Trigonal Pd3In2 from first principles

This crystal was derived from Ag3In2 (P-3m1) by replacing Ag by Pd.

How was it computed?
Structure relaxed by r2SCAN in our DFT code. Relaxed separately: PBEsol (our DFT code).

Computing times, on virtual CPUs of a shared Intel Xeon server
Method | k-points | One run
r2SCAN (our DFT code) | 9×9×6 | 64 s on 1 CPU
r2SCAN (VASP) | 9×9×6 | not given
PBEsol (our DFT code) | 9×9×6 | 31 s on 1 CPU
MS1 (VASP) | 9×9×6 | not given
r2SCAN+SOC (our DFT code) | 9×9×6 | 1.9 min on 1 CPU
HSE06 (our DFT code) | 7×7×5 | 1.7 min on 2 CPUs
HSE12 (our DFT code) | 7×7×5 | 2.2 min on 2 CPUs
One run is the wall time to compute the 5-atom cell from scratch, at fixed geometry with those k-points, plus any analysis of its bands, orbitals and charges, which differs between methods.

A machine-learned potential finds that this structure, once disturbed, distorts and gains at least 12 meV per atom. The plasma energy is the unscreened one, from the bands' slopes on the Fermi surface, which was sampled on a fine grid of its own, and not on the k-mesh. It is not the plasmon's energy, which is shifted by transitions between bands. Among metals that have been measured, Drude fits to optical data mostly come within 10% of such values for simple and noble metals. They are up to about 40% lower for transition metals and their compounds, and lower still for strongly correlated ones. The mean over directions is a root mean square. The product ρλ of resistivity and mean free path follows from the Fermi surface alone, which was sampled on a fine grid of its own, and not on the k-mesh. It assumes one mean free path λ for all electrons, and gives neither ρ nor λ by itself. The smaller it is, the less resistivity a thin film's or wire's surfaces add. As a guide to real films it is rough: among metals that have been measured, fits to resistivity against thickness match it for some, and are larger for most, at times tenfold. The mean over directions is a harmonic one.

Where are the atoms?
The crystal is trigonal (P-3m1). Its primitive cell in POSCAR format:
Pd3In2
1.0
4.4626 0 0
-2.2313 3.8647 0
0 0 5.4668
Pd In
3 2
Direct
0 0 0
0.3333 0.6667 0.1781
0.6667 0.3333 0.8219
0.3333 0.6667 0.6765
0.6667 0.3333 0.3235

What does the calculation predict?
Property | Method and value
Formation energy (eV/atom) | r2SCAN gives −0.434, PBEsol gives −0.370
Volume per atom (Å³) | r2SCAN gives 18.86, PBEsol gives 18.46
Drude plasma energy (mean over directions), in eV | r2SCAN gives 6.70, PBEsol gives 6.57
Resistivity times mean free path, ρλ (mean over directions), in 10⁻¹⁶ Ω m² | r2SCAN gives 10.2, PBEsol gives 10.0

It has no band gap in r2SCAN. It has none in HSE06 or HSE12 either.

What is known of its stability?
At 0 K, local-orbital PBEsol in the program SIESTA finds no imaginary vibration at the zone centre, though the machine-learned potential MACE-MPA-0 finds it unstable against strain.